CoPtGa8 (Cmmm)

This crystal was derived from PtSn4 (Ccce) by replacing 50% of the Pt by Co in an ordered pattern, then replacing Sn by Ga.

How was it computed?
r2SCAN: meta-GGA DFT (VASP), gave the structure
PET-OMat-S: machine-learned potential, relaxed for itself

Computing times, on virtual CPUs of a shared Intel Xeon server
Method | k-points | One run
r2SCAN (VASP) | 5×5×5 | not given
r2SCAN (GPAW) | 5×5×5 | 4.6 min on 4 CPUs
PET-OMat-S | n/a | under 1 s on 1 CPU
One run is the wall time to compute the 10-atom cell from scratch, at fixed geometry with those k-points, plus any analysis of its bands, orbitals and charges, which differs between methods.

The properties listed below are for a state with no moment on Co. The density of states is a broadened average over interpolated bands, and can be 20% or more from the value at the Fermi level itself.

What does the calculation predict?
Property | r2SCAN | PET-OMat-S
Formation energy (eV/atom) | −0.176 | −0.193
Volume per atom (Å³) | 17.66 | 18.62
Density of states at E_F (states/eV per atom) | 0.46 | n/a

It has no band gap in r2SCAN, and the states at the Fermi level are mainly Ga p and Co d.

What is known of its stability?
At 0 K, PET-OMat-S finds almost no stiffness against one strain.

Where are the atoms?
The crystal is orthorhombic (Cmmm). Its primitive cell in fractional coordinates:
a, b, c = 6.187, 6.187, 5.654 Å; α, β, γ = 90°, 90°, 125.31°
Ga 0.3707 0.1041 0.7401
Ga 0.1041 0.3707 0.7401
Ga 0.6293 0.8959 0.7401
Ga 0.8959 0.6293 0.7401
Ga 0.1041 0.3707 0.2599
Ga 0.3707 0.1041 0.2599
Ga 0.8959 0.6293 0.2599
Ga 0.6293 0.8959 0.2599
Co 0 0 0.5
Pt 0.5 0.5 0